Orthorhombic Zr3Rh2PdAl2In from first principles

Zr3Rh2PdAl2In was modelled from Zr3Rh2PdAl3 (P-62m) by replacing 33.3% of the Al by In in an ordered pattern.

How was it computed?
We optimised the atoms and lattice with plane-wave r2SCAN in our DFT code, keeping the symmetry. For comparison we relaxed it with the hybrid HSE06 (our DFT code) and PBEsol (our DFT code).

Computing times, on virtual CPUs of a shared AMD EPYC server
Method | k-points | One run
r2SCAN (our DFT code) | 6×6×10 | 2.2 min on 1 CPU
PBEsol (our DFT code) | 6×6×10 | 80 s on 1 CPU
MS-PBEl (VASP) | 6×6×10 | not given
r2SCAN (our DFT code, second run) | 6×6×10 | 72 s on 1 CPU
HSE06 (our DFT code) | 6×6×10 | 69 s on 8 CPUs
One run is the wall time to compute the 9-atom cell from scratch, at fixed geometry with those k-points, plus any analysis of its bands, orbitals and charges, which differs between methods.

r2SCAN: This metal's shear constants change too much with the k-mesh or smearing to give. HSE06 tends to make a metal's bands too wide and its moments too large, so a GGA is often nearer to measurement. The density of states is a broadened average over interpolated bands, and can be 20% or more from the value at the Fermi level itself.

Where are the atoms?
{"space_group": "Amm2 (No. 38)", "abc_angstrom": [3.436, 12.621, 7.433], "angles": [90, 90, 90], "sites": [["In", "2b", 0.5, 0, 0.7359], ["Al", "4e", 0.5, 0.1326, 0.1313], ["Zr", "2a", 0, 0, 0.4002], ["Zr", "4d", 0, 0.2931, 0.3013], ["Rh", "4e", 0.5, 0.1701, 0.4901], ["Pd", "2a", 0, 0, 0.0185]]}

What does the calculation predict?
Formation energy (eV/atom): r2SCAN gives −0.852, HSE06 gives −0.959, PBEsol gives −0.796
Volume per atom (Å³): r2SCAN gives 17.91, HSE06 gives 17.78, PBEsol gives 17.53
Bulk modulus (GPa): r2SCAN gives 147, HSE06 gives 149, PBEsol gives 150
Density of states within 0.4 eV of E_F (states/eV per atom): r2SCAN gives 0.45, HSE06 gives 0.36, PBEsol gives 0.49

It has no band gap in r2SCAN. It has none in HSE06 either.

What is known of its stability?
At 0 K, PBEsol finds no imaginary vibration at the zone centre. Its r2SCAN energy of mixing from Zr3Rh2PdAl3 and Zr3Rh2PdIn3 in the P-62m structure is −4 meV/atom.